Crystal record: Mg4Ag3AuSb4 (P-43m)

Mg4Ag3AuSb4 was built from MgAgSb (F-43m) by replacing 25% of the Ag by Au in an ordered pattern.

Structure relaxed by PBEsol in the program VASP. Relaxed separately: the machine-learned potential PET-OMAD-S.

Computing times, on virtual CPUs of a shared Intel Xeon server
Method | k-points | One run
PBEsol (VASP) | 5×5×5 | 68 s on 1 CPU
LAK (VASP) | 5×5×5 | 5.1 min on 1 CPU
PET-OMAD-S | n/a | under 1 s on 1 CPU
One run is the wall time to compute the 12-atom cell from scratch, at fixed geometry with those k-points, plus any analysis of its bands, orbitals and charges, which differs between methods.

The thermal expansion is from quasi-harmonic theory to first order, for the perfect crystal. Against 85 measured crystals, PBEsol's mean coefficient was typically 8% off in insulators and 12% in metals, mostly too low, and one time in ten a quarter off or more. The phonons were computed in supercells, with k-meshes of their own and a smearing of 0.3 eV. The learned potential's expansion is only a rough guide: typically 10% off PBEsol's, and at times a third or more. A metal's electrons add a small part, which the learned potential leaves out. The heat capacity is that of harmonic phonons and any free electrons at the static lattice, with the work of expansion. Against 97 measured crystals, PBEsol's heat capacity was typically 1.5% off, and one time in ten 5% or more.

Method | Formation energy (eV/atom) | Volume per atom (Å³) | Mean linear thermal expansion coefficient at 300 K (10⁻⁶/K) | Heat capacity at constant pressure at 300 K (J/(K·mol of atoms))
PBEsol | −0.303 | 22.52 | 15.6 | 24.7
PET-OMAD-S | −0.292 | 22.55 | 18.5 | 24.8

It has no band gap in PBEsol.

At 0 K, PBEsol finds no imaginary vibration at the zone centre.

The crystal is cubic (P-43m). Its primitive cell in fractional coordinates:
a, b, c = 6.466, 6.466, 6.466 Å; α, β, γ = 90°, 90°, 90°
Mg 0.5041 0.4959 0.4959
Mg 0.5041 0.0041 0.0041
Mg 0.9959 0.4959 0.0041
Mg 0.9959 0.0041 0.4959
Au 0.75 0.25 0.25
Ag 0.75 0.75 0.75
Ag 0.25 0.25 0.75
Ag 0.25 0.75 0.25
Sb 0.0023 0.9977 0.9977
Sb 0.0023 0.5023 0.5023
Sb 0.4977 0.9977 0.5023
Sb 0.4977 0.5023 0.9977